Relaxed structures: Ba3Ta2O7

One point defect at a time was put into Ba3Ta2O7: O vacancy (site 3 of 3); Ta vacancy; C interstitial. The perfect cell has 24 atoms. Its lattice was held, and the atoms relaxed.

A neutral O vacancy (site 3 of 3) in Ba3Ta2O7 (I4/mmm), 24-atom cell, relaxed in r2SCAN:
23
Lattice="-4.0787 -4.0787 0 -4.0787 4.0787 0 -2.0393 2.0393 -10.8459" pbc="T T T"
O -8.098 -0.002 -10.825
O -4.138 0.002 -10.825
Ba -6.118 2.069 -10.801
Ba -6.118 6.088 -10.801
Ta -8.084 0 -8.771
Ta -4.152 0 -8.771
O -8.157 2.039 -8.784
O -4.079 2.039 -8.782
O -6.118 4.079 -8.811
Ba -2.039 1.991 -6.851
Ba -6.119 2.088 -6.851
O -8.03 0 -6.787
O -4.206 0 -6.787
O -6.122 -2.026 -4.09
O -6.114 2.026 -4.09
Ba -8.147 -0.002 -4.048
Ba -4.089 0.002 -4.048
Ta -6.115 -2.04 -2.059
O -4.079 -2.039 -2.08
O -2.039 0 -2.052
Ta -6.122 2.04 -2.059
O -6.118 0 -2.039
O -4.079 2.039 -2.048

A neutral O vacancy (site 3 of 3) in Ba3Ta2O7 (I4/mmm), 24-atom cell, relaxed in PBEsol:
23
Lattice="-4.0575 -4.0575 0 -4.0575 4.0575 0 -2.0287 2.0287 -10.7478" pbc="T T T"
O -8.066 -0.002 -10.73
O -4.107 0.002 -10.73
Ba -6.087 2.048 -10.713
Ba -6.086 6.067 -10.713
Ta -8.069 0 -8.686
Ta -4.103 0 -8.686
O -8.115 2.029 -8.696
O -4.057 2.029 -8.694
O -6.086 4.057 -8.735
Ba -2.028 1.997 -6.773
Ba -6.087 2.061 -6.773
O -7.995 0 -6.694
O -4.178 0 -6.694
O -6.089 -2.013 -4.082
O -6.083 2.013 -4.082
Ba -8.104 0 -4.01
Ba -4.068 0 -4.01
O -4.057 -2.029 -2.067
O -6.086 0 -2.026
O -2.029 0 -2.041
Ta -6.087 2.029 -2.046
O -4.057 2.029 -2.038
Ta -2.028 2.028 -2.046

A neutral Ta vacancy in Ba3Ta2O7 (I4/mmm), 24-atom cell, relaxed in r2SCAN:
23
Lattice="-4.0787 -4.0787 0 -4.0787 4.0787 0 -2.0393 2.0393 -10.8459" pbc="T T T"
O -4.079 0 -10.725
O -4.079 4.079 -10.606
Ta -4.079 0 -8.78
Ta -4.079 4.079 -8.783
O -6.105 0.012 -8.727
O -4.091 2.027 -8.727
O -8.145 2.052 -8.727
O -6.131 4.066 -8.727
O -4.079 0 -6.802
Ba -2.039 2.039 -6.782
Ba -6.118 2.039 -6.735
O -4.079 4.079 -6.737
O -2.039 2.039 -4.484
O -6.118 2.039 -4.144
Ba -4.079 0 -3.88
Ba -4.079 4.079 -3.894
Ta -6.118 2.039 -2.182
O -3.961 -2.038 -2.03
O -2.041 -0.118 -2.03
O -6.116 0.118 -2.03
O -4.197 2.038 -2.03
Ba -4.079 0 -0.257
Ba -4.079 4.079 -0.268

A neutral Ta vacancy in Ba3Ta2O7 (I4/mmm), 24-atom cell, relaxed in PBEsol:
23
Lattice="-4.0575 -4.0575 0 -4.0575 4.0575 0 -2.0287 2.0287 -10.7478" pbc="T T T"
O -4.057 0 -10.643
O -4.057 4.057 -10.53
Ta -4.057 0 -8.694
Ta -4.057 4.057 -8.7
O -6.074 0.013 -8.642
O -8.102 2.041 -8.642
O -4.07 2.017 -8.642
O -6.098 4.045 -8.642
O -4.057 0 -6.716
Ba -6.086 2.029 -6.68
Ba -2.029 2.029 -6.717
O -4.057 4.057 -6.655
O -2.029 2.029 -4.44
O -6.086 2.029 -4.124
Ba -4.057 4.057 -3.86
Ba -4.057 0 -3.846
Ta -6.086 2.029 -2.162
O -3.953 -2.027 -2.012
O -2.031 -0.105 -2.012
O -6.084 0.105 -2.012
O -4.162 2.027 -2.012
Ba -4.057 0 -0.265
Ba -4.057 4.057 -0.276

A neutral C interstitial in Ba3Ta2O7 (I4/mmm), 24-atom cell, relaxed in r2SCAN:
25
Lattice="-4.0787 -4.0787 0 -4.0787 4.0787 0 -2.0393 2.0393 -10.8459" pbc="T T T"
O -6.117 0.001 -8.974
O -8.102 2.003 -8.963
O -4.027 2.078 -8.993
Ta -8.107 0.002 -8.878
O -6.074 4.079 -8.925
Ta -4.046 0.001 -8.767
Ba -2.007 1.98 -6.929
Ba -6.088 2.104 -6.919
O -4.116 4.072 -6.913
C -4.336 0.007 -6.84
O -5.319 0 -5.868
Ba -7.916 -0.001 -4.179
O -1.91 1.891 -4.076
O -5.99 2.194 -4.066
Ba -3.868 0 -3.956
O -6.001 -0.004 -2.157
Ta -5.986 -2.055 -2.136
O -3.959 -2.055 -2.114
Ta -5.988 2.053 -2.108
O -3.955 2.054 -2.105
O -1.895 0.005 -1.987
O -6.058 -2.006 -0.107
Ba -8.072 0 -0.068
Ba -4.003 0.001 -0.054
O -6.076 2.006 -0.12

A neutral C interstitial in Ba3Ta2O7 (I4/mmm), 24-atom cell, relaxed in PBEsol:
25
Lattice="-4.0575 -4.0575 0 -4.0575 4.0575 0 -2.0287 2.0287 -10.7478" pbc="T T T"
O -6.084 0.002 -8.888
O -8.061 1.998 -8.87
O -4.007 2.063 -8.906
Ta -8.068 0.003 -8.79
O -6.046 4.059 -8.844
Ta -4.026 0.001 -8.692
Ba -1.996 1.967 -6.87
Ba -6.056 2.098 -6.86
C -4.337 0.008 -6.754
O -4.109 4.049 -6.821
O -5.319 0.002 -5.797
Ba -7.874 -0.002 -4.151
O -1.893 1.863 -4.068
O -5.949 2.198 -4.055
Ba -3.835 0 -3.923
Ta -5.949 -2.043 -2.125
O -3.931 -2.045 -2.104
O -5.963 -0.003 -2.148
Ta -5.952 2.041 -2.099
O -3.928 2.043 -2.093
O -1.881 0.003 -1.962
O -6.024 -1.99 -0.106
Ba -8.027 0.001 -0.064
O -6.046 1.989 -0.109
Ba -3.979 0.001 -0.05
